Relaxed structures: NbMoS3Se

Hydrostatic pressure was applied to NbMoS3Se. The atoms and the lattice relaxed at each pressure.

NbMoS3Se (P3m1), at 1.5 GPa, relaxed in PBE+D3(BJ) (GPAW):
{"group": "P3m1", "cell": {"a": 3.24, "c": 11.864}, "sites": [["Mo", "1c", "2/3", "1/3", 0.7575], ["Nb", "1a", 0, 0, 0.2478], ["S", "1a", 0, 0, 0.8845], ["S", "1c", "2/3", "1/3", 0.1147], ["S", "1c", "2/3", "1/3", 0.3811], ["Se", "1a", 0, 0, 0.6144]]}

NbMoS3Se (P3m1), at 3 GPa, relaxed in PBE+D3(BJ) (GPAW):
{"group": "P3m1", "cell": {"a": 3.225, "c": 11.721}, "sites": [["Mo", "1c", "2/3", "1/3", 0.7576], ["Nb", "1a", 0, 0, 0.2478], ["S", "1a", 0, 0, 0.8863], ["S", "1c", "2/3", "1/3", 0.1129], ["S", "1c", "2/3", "1/3", 0.3828], ["Se", "1a", 0, 0, 0.6126]]}

NbMoS3Se (P3m1), at 4.5 GPa, relaxed in PBE+D3(BJ) (GPAW):
{"group": "P3m1", "cell": {"a": 3.211, "c": 11.607}, "sites": [["Mo", "1c", "2/3", "1/3", 0.7577], ["Nb", "1a", 0, 0, 0.2477], ["S", "1a", 0, 0, 0.8878], ["S", "1c", "2/3", "1/3", 0.1115], ["S", "1c", "2/3", "1/3", 0.3841], ["Se", "1a", 0, 0, 0.6112]]}

NbMoS3Se (P3m1), at 6 GPa, relaxed in PBE+D3(BJ) (GPAW):
{"group": "P3m1", "cell": {"a": 3.197, "c": 11.515}, "sites": [["Mo", "1c", "2/3", "1/3", 0.7577], ["Nb", "1a", 0, 0, 0.2478], ["S", "1a", 0, 0, 0.889], ["S", "1c", "2/3", "1/3", 0.1103], ["S", "1c", "2/3", "1/3", 0.3854], ["Se", "1a", 0, 0, 0.6099]]}
